Relaxed structures from a DFT study of B on O's site in LiTaO3 (R3c)

They can include metastable forms and reference structures, such as a clean host or a free molecule. Learned potentials proposed many of the starting structures, and made any amorphous part.

A periodic cell (BLi38O113Ta38, charge +3), relaxed in r2SCAN:
190
Lattice="7.706 10.3812 4.6005 12.8434 -1.483 -4.6005 -5.1374 11.8642 -4.6005" pbc="T T T"
O 8.41 8.992 -7.592
O 6.165 10.627 -7.39
O 8.69 11.926 -7.307
Li 5.069 8.919 -6.857
Li 10.339 8.895 -6.875
Ta 10.341 14.954 -6.32
Ta 10.271 5.942 -6.194
Ta 7.72 10.156 -6.247
Ta 2.553 10.372 -6.179
B 8.473 12.385 -6.021
O 9.249 13.333 -5.4
O 12.225 2.957 -5.158
O 9.28 4.604 -5.224
O 6.795 5.726 -5.227
O 11.922 5.719 -5.228
O 4.501 7.473 -5.208
O 9.623 7.457 -5.223
O 6.724 9.05 -5.156
O 1.556 9.054 -5.22
O 11.839 9.058 -5.224
O -0.919 10.181 -5.212
O 4.215 10.155 -5.23
O 9.367 10.158 -5.237
O 1.933 11.915 -5.219
O 12.203 11.912 -5.211
O 4.137 13.499 -5.219
O 6.793 14.564 -5.189
O 11.868 14.602 -5.227
O 9.61 16.322 -5.217
O 11.827 17.945 -5.233
Li 10.28 2.948 -4.574
Li 2.557 7.411 -4.567
Li 12.842 7.428 -4.563
Li 0.049 11.832 -4.57
Li 7.693 16.322 -4.578
Li 12.809 16.297 -4.56
Li 7.709 7.376 -4.517
Li 4.91 11.833 -4.457
Li 10.376 11.763 -4.438
Ta -2.397 13.387 -3.986
Ta 10.245 0.008 -3.882
Ta 7.75 4.447 -3.898
Ta 12.831 4.505 -3.879
Ta 0.007 8.909 -3.867
Ta 10.286 8.885 -3.878
Ta 2.547 13.354 -3.885
Ta 12.832 13.355 -3.873
Ta 15.387 17.739 -3.94
Ta 10.268 17.792 -3.875
Ta 5.091 8.888 -3.842
Ta 7.694 13.4 -3.814
Li 12.781 1.611 -3.545
O 10.914 1.559 -2.96
O 13.865 3.137 -2.966
O 8.693 12.011 -2.961
O 6.051 13.095 -2.986
O -1.87 14.916 -2.969
O 8.625 -0.208 -2.91
O 5.785 1.549 -2.931
O 3.567 3.139 -2.912
O 8.716 3.134 -2.907
O 11.215 4.247 -2.895
O 6.061 4.268 -2.936
O 3.205 5.996 -2.927
O 8.35 5.988 -2.926
O 13.5 6.002 -2.915
O 1.001 7.585 -2.915
O 6.128 7.585 -2.901
O 11.277 7.566 -2.919
O -1.649 8.689 -2.92
O 3.46 8.716 -2.904
O 8.624 8.691 -2.92
O 13.75 8.706 -2.91
O 0.637 10.445 -2.921
O 5.767 10.448 -2.944
O 10.911 10.428 -2.928
O 16.049 10.435 -2.921
O -1.581 12.042 -2.909
O 3.562 12.034 -2.924
O 13.839 12.04 -2.913
O 0.909 13.148 -2.925
O 11.176 13.134 -2.932
O 16.335 13.136 -2.93
O 3.211 14.885 -2.92
O 8.412 14.865 -2.933
O 13.476 14.901 -2.937
O 0.995 16.484 -2.92
O 6.157 16.458 -2.926
O 11.291 16.488 -2.921
O 16.415 16.485 -2.927
O 3.488 17.587 -2.92
O 8.622 17.577 -2.921
O 13.784 17.633 -2.899
O 10.904 19.328 -2.927
Li 7.712 1.482 -2.263
Li 0.005 5.951 -2.272
Li 5.125 5.962 -2.296
Li 15.402 6.002 -2.261
Li 7.697 10.387 -2.283
Li 12.831 10.391 -2.259
Li 5.135 14.824 -2.276
Li 15.402 14.824 -2.275
Li 7.7 19.285 -2.272
Li 10.276 5.922 -2.246
Li 2.545 10.397 -2.249
Li 0.016 14.834 -2.245
Li 10.313 14.841 -2.248
Ta -0.014 2.968 -1.669
Ta 10.298 2.946 -1.574
Ta 5.194 3.039 -1.645
Ta 2.555 7.422 -1.564
Ta 7.732 7.436 -1.594
Ta 12.834 7.428 -1.56
Ta 17.969 7.4 -1.586
Ta 5.114 11.838 -1.554
Ta 0.004 11.873 -1.566
Ta 10.265 11.863 -1.569
Ta 15.401 11.863 -1.583
Ta 2.574 16.293 -1.6
Ta 7.694 16.345 -1.559
Ta 12.858 16.326 -1.574
Ta 5.149 20.773 -1.572
O 1.921 0.068 -0.584
O 4.179 1.643 -0.639
O 1.598 2.744 -0.572
O 6.792 2.773 -0.629
O 4.493 4.508 -0.631
O 9.663 4.484 -0.614
O 1.553 6.096 -0.631
O 6.718 6.083 -0.628
O 11.839 6.101 -0.609
O 4.217 7.212 -0.627
O 9.352 7.203 -0.612
O 14.49 7.199 -0.622
O 7.054 8.944 -0.615
O 17.372 8.933 -0.585
O 1.916 8.952 -0.607
O 12.192 8.955 -0.608
O 4.129 10.529 -0.613
O 9.258 10.54 -0.631
O 14.404 10.546 -0.617
O 19.592 10.571 -0.552
O 17.061 11.639 -0.624
O 1.652 11.665 -0.62
O 6.777 11.662 -0.63
O 11.909 11.66 -0.621
O 4.498 13.404 -0.649
O 9.628 13.399 -0.623
O 14.779 13.401 -0.621
O 1.546 15.007 -0.627
O 6.704 14.983 -0.638
O 11.841 15.002 -0.62
O 4.21 16.115 -0.617
O 9.348 16.108 -0.623
O 1.908 17.846 -0.618
O 7.051 17.849 -0.613
O 4.131 19.451 -0.624
O 1.646 20.548 -0.628
Li 2.539 4.465 -0.084
Li 7.747 4.446 0.022
Li 5.124 8.898 0.038
Li 10.271 8.902 0.043
Li 15.406 8.89 0.034
Li 7.706 13.347 -0.01
Li 12.848 13.349 -0.005
Li 2.567 13.358 0.031
Li 5.138 17.811 0.031
Ta 5.209 5.949 0.665
Ta 10.281 5.928 0.729
Ta 2.543 10.388 0.736
Ta 7.692 10.368 0.709
Ta 12.843 10.39 0.726
Ta 5.125 14.845 0.708
Ta 10.287 14.847 0.71
O 3.499 5.785 1.671
O 5.788 7.473 1.667
O 10.91 7.465 1.696
O 3.573 9.078 1.691
O 8.709 9.081 1.693
O 13.843 9.065 1.686
O 6.06 10.184 1.695
O 11.197 10.185 1.694
O 8.356 11.911 1.666
O 6.124 13.496 1.675
O 8.628 14.638 1.683
O 5.783 16.357 1.678
Li 7.721 7.427 2.307
Li 5.109 11.858 2.329
Li 10.276 11.865 2.266
Li 7.702 10.351 4.37

A periodic cell (BLi38O113Ta38, charge -2, atomic moments summing to 0.7 μB), relaxed in r2SCAN:
190
Lattice="7.706 10.3812 4.6005 12.8434 -1.483 -4.6005 -5.1374 11.8642 -4.6005" pbc="T T T"
Li 7.716 10.35 -8.991
O 8.332 8.946 -7.542
O 6.073 10.631 -7.396
O 8.599 11.651 -7.421
Li 5.139 8.84 -7.06
Li 7.707 13.397 -7.005
Li 10.206 8.945 -6.844
Ta 10.278 5.939 -6.182
Ta 2.469 10.353 -6.248
Ta 10.262 14.77 -6.177
Ta 7.572 10.369 -5.945
Li 4.983 11.809 -5.722
O 6.728 8.641 -5.537
O 6.781 5.674 -5.263
O 4.503 7.437 -5.257
O 1.538 9.026 -5.257
O 4.131 10.092 -5.306
O 12.224 11.894 -5.253
O 4.092 13.506 -5.304
O 6.767 14.471 -5.27
O 12.208 3.003 -5.23
O 9.277 4.605 -5.232
O 11.931 5.73 -5.23
O 9.651 7.446 -5.205
O 11.89 9.043 -5.225
O 9.403 10.142 -5.198
O -0.931 10.18 -5.241
O 1.923 11.882 -5.237
O 9.265 13.472 -5.23
O 11.931 14.609 -5.235
O 9.616 16.328 -5.236
O 11.843 17.934 -5.249
Li 10.289 2.982 -4.577
Li 7.751 7.286 -4.603
Li 2.625 7.442 -4.588
Li 12.876 7.419 -4.586
Li 10.296 11.841 -4.587
Li 12.882 16.309 -4.585
Li -0.013 11.863 -4.546
Li 7.706 16.16 -4.549
Ta 5.353 8.999 -4.161
B 6.586 11.028 -4.175
Ta 10.263 -0.023 -3.955
Ta 12.929 4.472 -3.951
Ta 7.586 13.061 -4.008
Ta 7.69 4.436 -3.897
Ta -0.033 8.833 -3.931
Ta 10.301 8.937 -3.903
Ta 2.615 13.323 -3.898
Ta 12.855 13.326 -3.917
Ta 10.244 17.765 -3.916
Ta 15.434 17.817 -3.865
Ta -2.643 13.319 -3.816
O 8.721 3.122 -2.959
O 13.885 3.119 -2.961
O 8.343 5.983 -2.959
O 6.221 7.686 -2.99
O 3.606 8.68 -2.961
O 0.634 10.414 -2.96
O 5.876 10.593 -2.97
O 13.88 12.002 -2.956
O 0.933 13.124 -2.963
O 3.237 14.868 -2.955
O 1.02 16.464 -2.953
O 13.729 17.515 -3.031
O 3.498 17.579 -2.958
O 10.899 19.314 -2.987
O 8.634 -0.201 -2.911
O 5.792 1.51 -2.908
O 10.897 1.492 -2.93
O 3.583 3.119 -2.922
O 6.059 4.239 -2.928
O 11.243 4.214 -2.94
O 3.253 5.97 -2.936
O 13.517 5.977 -2.94
O 1.034 7.585 -2.946
O 11.313 7.557 -2.943
O -1.663 8.69 -2.934
O 8.697 8.717 -2.886
O 13.806 8.678 -2.937
O 10.992 10.421 -2.899
O 16.08 10.423 -2.931
O -1.582 12.014 -2.913
O 3.546 12.027 -2.87
O 8.819 12.071 -2.861
O 11.246 13.136 -2.916
O 16.337 13.172 -2.893
O 13.504 14.849 -2.949
O -1.909 14.858 -2.923
O 8.293 14.853 -2.915
O 11.255 16.441 -2.939
O 6.129 16.487 -2.928
O 16.417 16.462 -2.92
O 8.624 17.581 -2.932
O 6.037 13.225 -2.785
Li 10.22 14.773 -2.38
Li 7.713 1.5 -2.267
Li 10.286 5.939 -2.314
Li 15.421 5.919 -2.282
Li 0.064 5.952 -2.274
Li 5.185 5.987 -2.348
Li 2.638 10.352 -2.345
Li 12.884 10.361 -2.294
Li 0.02 14.801 -2.306
Li 15.403 14.841 -2.27
Li 5.145 14.883 -2.268
Li 7.659 19.208 -2.262
Li 7.841 10.397 -2.184
Ta 2.678 7.51 -1.693
Ta 7.747 16.196 -1.655
Ta 5.123 2.939 -1.557
Ta 0.008 2.962 -1.59
Ta 10.294 2.991 -1.635
Ta 7.7 7.433 -1.614
Ta 12.831 7.412 -1.614
Ta 17.996 7.372 -1.607
Ta 0.04 11.825 -1.624
Ta 10.291 11.867 -1.585
Ta 15.41 11.856 -1.599
Ta 5.127 11.983 -1.555
Ta 2.579 16.314 -1.602
Ta 12.829 16.296 -1.619
Ta 5.126 20.772 -1.584
O 1.583 6.132 -0.662
O 6.701 6.1 -0.665
O 9.359 7.2 -0.652
O 14.495 7.178 -0.656
O 1.956 8.971 -0.668
O 1.587 14.979 -0.651
O 1.948 17.839 -0.674
O 1.908 0.044 -0.603
O 4.113 1.639 -0.614
O 1.63 2.745 -0.592
O 6.777 2.757 -0.625
O 4.487 4.487 -0.614
O 9.647 4.492 -0.646
O 11.858 6.076 -0.635
O 4.246 7.211 -0.628
O 12.205 8.944 -0.641
O 17.334 8.916 -0.629
O 7.078 8.964 -0.632
O 4.172 10.541 -0.639
O 9.29 10.541 -0.61
O 14.429 10.523 -0.629
O 19.559 10.517 -0.621
O 1.668 11.667 -0.629
O 6.782 11.672 -0.584
O 11.978 11.675 -0.618
O 17.067 11.664 -0.641
O 4.428 13.426 -0.555
O 9.658 13.382 -0.595
O 14.755 13.365 -0.617
O 6.691 14.988 -0.591
O 11.857 14.973 -0.627
O 4.229 16.109 -0.631
O 9.366 16.094 -0.614
O 7.066 17.835 -0.641
O 4.133 19.433 -0.641
O 1.639 20.56 -0.614
Li 7.708 4.446 0.018
Li 2.574 4.463 0.018
Li 15.392 8.847 -0.018
Li 5.157 8.911 -0.009
Li 10.266 8.88 0.017
Li 2.543 13.35 0.046
Li 7.722 13.351 -0.011
Li 5.157 17.788 -0.012
Li 12.849 13.359 0.053
Ta 5.128 5.917 0.703
Ta 10.289 5.939 0.693
Ta 2.608 10.376 0.679
Ta 7.706 10.392 0.725
Ta 12.822 10.405 0.69
Ta 10.293 14.832 0.707
Ta 5.144 14.859 0.743
O 13.813 9.022 1.631
O 3.511 5.722 1.682
O 5.809 7.453 1.668
O 10.909 7.476 1.657
O 3.592 9.045 1.654
O 8.706 9.053 1.675
O 6.065 10.174 1.681
O 11.192 10.187 1.673
O 8.372 11.91 1.687
O 6.136 13.506 1.688
O 8.648 14.615 1.691
O 5.813 16.367 1.69
Li 7.727 7.385 2.335
Li 5.141 11.857 2.285
Li 10.289 11.875 2.382

A periodic cell (BLi38O113Ta38, atomic moments summing to 0.7 μB), relaxed in r2SCAN:
190
Lattice="7.706 10.3812 4.6005 12.8434 -1.483 -4.6005 -5.1374 11.8642 -4.6005" pbc="T T T"
Li 7.693 10.353 -9.018
O 8.347 8.909 -7.536
O 6.106 10.557 -7.44
O 8.585 11.617 -7.402
Li 5.14 8.815 -7.1
Li 7.728 13.386 -6.965
Li 10.224 8.922 -6.842
Ta 10.276 5.931 -6.163
Ta 2.509 10.365 -6.215
Ta 10.262 14.801 -6.18
Ta 7.575 10.236 -6.019
O 6.713 8.538 -5.563
O 4.082 13.55 -5.269
O 12.211 3.016 -5.221
O 9.278 4.604 -5.215
O 6.776 5.665 -5.236
O 11.935 5.731 -5.221
O 4.47 7.432 -5.247
O 9.65 7.44 -5.189
O 1.529 9.045 -5.24
O 11.878 9.046 -5.206
O 4.154 10.131 -5.239
O 9.358 10.114 -5.202
O -0.93 10.182 -5.213
O 1.931 11.895 -5.213
O 12.193 11.896 -5.218
O 9.211 13.457 -5.232
O 6.779 14.487 -5.23
O 11.907 14.605 -5.214
O 9.604 16.326 -5.211
O 11.823 17.946 -5.234
Li 4.761 11.896 -4.769
Li 10.291 2.966 -4.573
Li 7.768 7.258 -4.579
Li 12.877 7.411 -4.573
Li 2.607 7.467 -4.557
Li 10.243 11.824 -4.588
Li -0.023 11.877 -4.551
Li 7.683 16.299 -4.568
Li 12.856 16.305 -4.586
Ta 5.333 8.898 -4.154
B 6.675 10.923 -4.205
Ta 10.266 -0.017 -3.871
Ta 7.69 4.426 -3.875
Ta 12.911 4.477 -3.925
Ta -0.006 8.912 -3.86
Ta 10.291 8.917 -3.876
Ta 12.841 13.32 -3.883
Ta 2.546 13.38 -3.884
Ta 10.252 17.772 -3.889
Ta 15.423 17.782 -3.873
Ta -2.655 13.306 -3.798
Ta 7.729 13.381 -3.819
O 6.227 7.67 -2.964
O 3.624 8.666 -2.957
O 5.97 10.627 -3.036
O 3.628 12.042 -2.971
O 13.72 17.492 -3.038
O 8.61 -0.205 -2.919
O 5.781 1.515 -2.894
O 10.931 1.509 -2.919
O 3.572 3.115 -2.91
O 8.731 3.112 -2.936
O 13.874 3.128 -2.943
O 6.06 4.228 -2.911
O 11.246 4.227 -2.916
O 3.246 5.963 -2.915
O 8.342 5.975 -2.931
O 13.514 5.993 -2.927
O 1.038 7.6 -2.941
O 11.306 7.565 -2.922
O -1.649 8.701 -2.906
O 8.682 8.71 -2.869
O 13.797 8.693 -2.927
O 0.665 10.441 -2.927
O 10.947 10.439 -2.905
O 16.081 10.431 -2.932
O -1.568 12.011 -2.899
O 8.743 12.043 -2.875
O 13.859 12.006 -2.924
O 0.921 13.147 -2.917
O 11.203 13.145 -2.906
O 16.343 13.153 -2.899
O -1.945 14.848 -2.888
O 13.493 14.84 -2.919
O 3.233 14.875 -2.925
O 8.38 14.884 -2.891
O 11.255 16.449 -2.924
O 16.426 16.446 -2.919
O 1.015 16.461 -2.932
O 6.164 16.47 -2.93
O 3.505 17.57 -2.936
O 8.619 17.587 -2.905
O 10.903 19.313 -2.946
O 6.089 13.236 -2.842
Li 2.662 10.358 -2.364
Li 7.713 1.492 -2.261
Li 10.292 5.928 -2.288
Li 15.423 5.933 -2.275
Li 0.056 5.953 -2.255
Li 5.168 5.965 -2.285
Li 12.863 10.369 -2.264
Li -0.012 14.826 -2.265
Li 15.413 14.819 -2.256
Li 7.681 19.27 -2.258
Li 10.291 14.824 -2.232
Li 5.149 14.893 -2.242
Li 7.857 10.367 -2.095
Ta 2.671 7.494 -1.66
Ta -0.003 2.959 -1.557
Ta 10.288 2.981 -1.621
Ta 7.715 7.424 -1.581
Ta 12.838 7.417 -1.587
Ta 17.985 7.396 -1.582
Ta 15.42 11.841 -1.574
Ta 0.017 11.851 -1.57
Ta 10.301 11.876 -1.562
Ta 2.573 16.305 -1.577
Ta 12.843 16.285 -1.609
Ta 5.127 20.763 -1.563
Ta 5.096 2.941 -1.549
Ta 5.128 11.96 -1.541
Ta 7.703 16.34 -1.544
O 1.966 8.985 -0.661
O 4.176 10.556 -0.67
O 1.936 17.835 -0.664
O 1.905 0.035 -0.586
O 4.105 1.645 -0.59
O 1.623 2.737 -0.569
O 6.769 2.767 -0.605
O 4.485 4.494 -0.606
O 9.667 4.493 -0.631
O 1.591 6.146 -0.644
O 6.703 6.1 -0.635
O 11.855 6.09 -0.62
O 4.25 7.208 -0.612
O 9.367 7.198 -0.62
O 14.49 7.19 -0.629
O 17.343 8.925 -0.601
O 7.082 8.966 -0.621
O 12.202 8.956 -0.629
O 14.416 10.528 -0.613
O 19.546 10.527 -0.6
O 9.281 10.554 -0.605
O 17.067 11.647 -0.614
O 1.668 11.688 -0.616
O 6.779 11.673 -0.599
O 11.953 11.674 -0.604
O 4.46 13.427 -0.592
O 9.639 13.398 -0.607
O 14.773 13.366 -0.607
O 1.565 14.981 -0.625
O 6.7 14.997 -0.611
O 11.833 14.976 -0.635
O 4.225 16.107 -0.613
O 9.345 16.117 -0.592
O 7.037 17.853 -0.603
O 4.129 19.421 -0.633
O 1.634 20.548 -0.608
Li 2.562 4.458 0.021
Li 7.72 4.459 0.025
Li 5.156 8.905 0.018
Li 10.274 8.895 0.038
Li 15.405 8.873 0.012
Li 5.125 17.801 0.048
Li 2.555 13.363 0.07
Li 7.718 13.358 0.056
Li 12.852 13.357 0.055
Ta 5.138 5.921 0.724
Ta 10.288 5.938 0.721
Ta 2.581 10.383 0.697
Ta 7.705 10.39 0.75
Ta 12.83 10.391 0.724
Ta 10.28 14.832 0.734
Ta 5.15 14.862 0.759
O 3.503 5.705 1.706
O 5.792 7.455 1.684
O 10.918 7.468 1.683
O 13.821 9.033 1.666
O 3.59 9.064 1.657
O 8.705 9.055 1.69
O 6.057 10.178 1.689
O 11.188 10.177 1.689
O 8.361 11.916 1.696
O 6.14 13.507 1.69
O 8.64 14.614 1.699
O 5.821 16.37 1.692
Li 7.715 7.391 2.336
Li 5.14 11.86 2.348
Li 10.274 11.864 2.386

A periodic cell (BLi38O113Ta38, charge +2, atomic moments summing to 0.7 μB), relaxed in r2SCAN:
190
Lattice="7.706 10.3812 4.6005 12.8434 -1.483 -4.6005 -5.1374 11.8642 -4.6005" pbc="T T T"
Li 7.698 10.386 -9.139
O 8.356 8.901 -7.502
O 8.617 11.671 -7.463
O 6.142 10.622 -7.43
Li 7.716 13.407 -7.091
Li 5.178 8.904 -6.948
Li 10.279 8.913 -6.871
Ta 10.267 5.94 -6.177
Ta 7.726 10.338 -6.151
Ta 2.576 10.367 -6.17
Ta 10.257 14.843 -6.192
O 6.66 8.922 -5.342
O 9.444 10.145 -5.296
O 4.121 13.519 -5.252
O 6.767 14.634 -5.264
O 12.207 3.024 -5.221
O 9.27 4.614 -5.219
O 6.768 5.725 -5.23
O 11.927 5.739 -5.225
O 4.451 7.428 -5.204
O 9.63 7.459 -5.209
O 11.884 9.049 -5.2
O 1.562 9.052 -5.22
O -0.92 10.181 -5.215
O 4.224 10.174 -5.218
O 1.931 11.899 -5.218
O 12.187 11.904 -5.231
O 9.201 13.484 -5.241
O 11.879 14.613 -5.205
O 9.604 16.358 -5.213
O 11.824 17.957 -5.229
Li 10.28 2.974 -4.609
Li 2.52 7.398 -4.561
Li 7.722 7.399 -4.576
Li 12.871 7.422 -4.565
Li -0.007 11.876 -4.564
Li 4.958 11.885 -4.585
Li 10.258 11.851 -4.638
Li 12.83 16.31 -4.595
Li 7.688 16.444 -4.602
Ta 5.134 8.79 -4.002
B 7.222 11.124 -4.007
Ta 10.261 0.009 -3.872
Ta 7.673 4.474 -3.908
Ta 12.838 4.484 -3.891
Ta 0 8.922 -3.863
Ta 10.271 8.897 -3.896
Ta -2.585 13.338 -3.853
Ta 12.802 13.307 -3.904
Ta 2.559 13.355 -3.883
Ta 7.66 13.575 -3.947
Ta 10.264 17.804 -3.878
Ta 15.41 17.785 -3.877
O 6.142 10.543 -3.22
O 8.265 11.765 -3.216
O 3.645 12.004 -2.987
O 11.088 13.099 -2.976
O 8.61 -0.209 -2.923
O 5.774 1.522 -2.912
O 10.918 1.553 -2.931
O 3.568 3.127 -2.924
O 8.685 3.121 -2.939
O 13.847 3.148 -2.938
O 6.05 4.24 -2.925
O 11.193 4.26 -2.928
O 3.211 5.981 -2.935
O 8.342 5.98 -2.925
O 13.492 6 -2.922
O 1.032 7.599 -2.933
O 6.152 7.599 -2.92
O 11.301 7.602 -2.926
O -1.641 8.703 -2.907
O 3.565 8.731 -2.905
O 8.642 8.681 -2.918
O 13.805 8.697 -2.932
O 0.667 10.443 -2.918
O 16.063 10.446 -2.932
O 10.863 10.461 -2.925
O -1.551 12.025 -2.92
O 13.81 12.021 -2.912
O 0.935 13.138 -2.916
O 16.329 13.141 -2.93
O 6.036 13.245 -2.945
O 13.452 14.846 -2.916
O -1.941 14.876 -2.902
O 3.21 14.866 -2.913
O 8.412 14.883 -2.873
O 1.001 16.467 -2.92
O 6.174 16.472 -2.949
O 11.262 16.468 -2.919
O 16.426 16.452 -2.93
O 3.498 17.572 -2.915
O 8.62 17.595 -2.911
O 13.747 17.559 -2.938
O 10.928 19.322 -2.917
Li 7.678 1.466 -2.266
Li 0.026 5.947 -2.263
Li 10.29 5.961 -2.27
Li 15.416 5.955 -2.275
Li 2.623 10.397 -2.293
Li 12.863 10.35 -2.287
Li -0.012 14.823 -2.278
Li 15.413 14.814 -2.291
Li 5.118 14.898 -2.259
Li 5.131 5.927 -2.249
Li 10.288 14.823 -2.229
Li 7.695 19.278 -2.247
Li 7.803 10.237 -1.991
Ta -0.005 2.97 -1.57
Ta 5.121 2.964 -1.567
Ta 10.184 2.994 -1.649
Ta 2.587 7.428 -1.584
Ta 7.712 7.396 -1.571
Ta 12.85 7.44 -1.589
Ta 17.982 7.409 -1.574
Ta 0.017 11.845 -1.576
Ta 15.409 11.864 -1.58
Ta 5.156 11.954 -1.587
Ta 2.555 16.305 -1.571
Ta 12.834 16.259 -1.633
Ta 5.134 20.769 -1.566
Ta 10.363 11.855 -1.536
Ta 7.689 16.354 -1.546
O 4.183 10.561 -0.693
O 9.26 10.561 -0.651
O 9.601 13.385 -0.669
O 1.913 0.045 -0.6
O 4.117 1.653 -0.61
O 6.782 2.749 -0.618
O 1.63 2.754 -0.597
O 4.489 4.498 -0.614
O 9.633 4.503 -0.626
O 1.571 6.119 -0.627
O 6.704 6.087 -0.614
O 11.832 6.131 -0.631
O 4.228 7.202 -0.622
O 9.358 7.21 -0.615
O 14.49 7.216 -0.614
O 17.353 8.943 -0.599
O 1.953 8.966 -0.636
O 7.077 8.952 -0.627
O 12.203 8.99 -0.647
O 19.542 10.548 -0.606
O 14.399 10.552 -0.612
O 1.674 11.683 -0.629
O 6.791 11.656 -0.643
O 11.929 11.704 -0.593
O 17.049 11.663 -0.616
O 4.492 13.392 -0.619
O 14.763 13.403 -0.633
O 1.531 14.99 -0.607
O 6.692 15.001 -0.626
O 11.822 14.97 -0.642
O 4.21 16.09 -0.62
O 9.338 16.112 -0.608
O 1.917 17.832 -0.624
O 7.04 17.861 -0.602
O 4.124 19.44 -0.628
O 1.64 20.556 -0.603
Li 2.555 4.453 0.026
Li 5.151 8.902 0.007
Li 10.272 8.907 0.03
Li 15.427 8.899 0.023
Li 7.705 13.356 0.035
Li 5.115 17.806 0.039
Li 7.701 4.447 0.051
Li 2.559 13.363 0.053
Li 12.864 13.37 0.082
Ta 5.137 5.933 0.73
Ta 10.274 5.944 0.728
Ta 2.597 10.395 0.695
Ta 10.266 14.83 0.72
Ta 5.148 14.857 0.746
Ta 12.867 10.348 0.758
Ta 7.701 10.394 0.754
O 3.487 5.724 1.699
O 5.788 7.461 1.688
O 10.918 7.464 1.691
O 13.841 9.028 1.689
O 3.6 9.079 1.66
O 8.715 9.066 1.675
O 6.062 10.189 1.691
O 11.196 10.176 1.679
O 8.36 11.918 1.684
O 6.137 13.508 1.677
O 8.625 14.617 1.675
O 5.804 16.366 1.69
Li 7.715 7.407 2.335
Li 5.134 11.873 2.343
Li 10.277 11.867 2.358
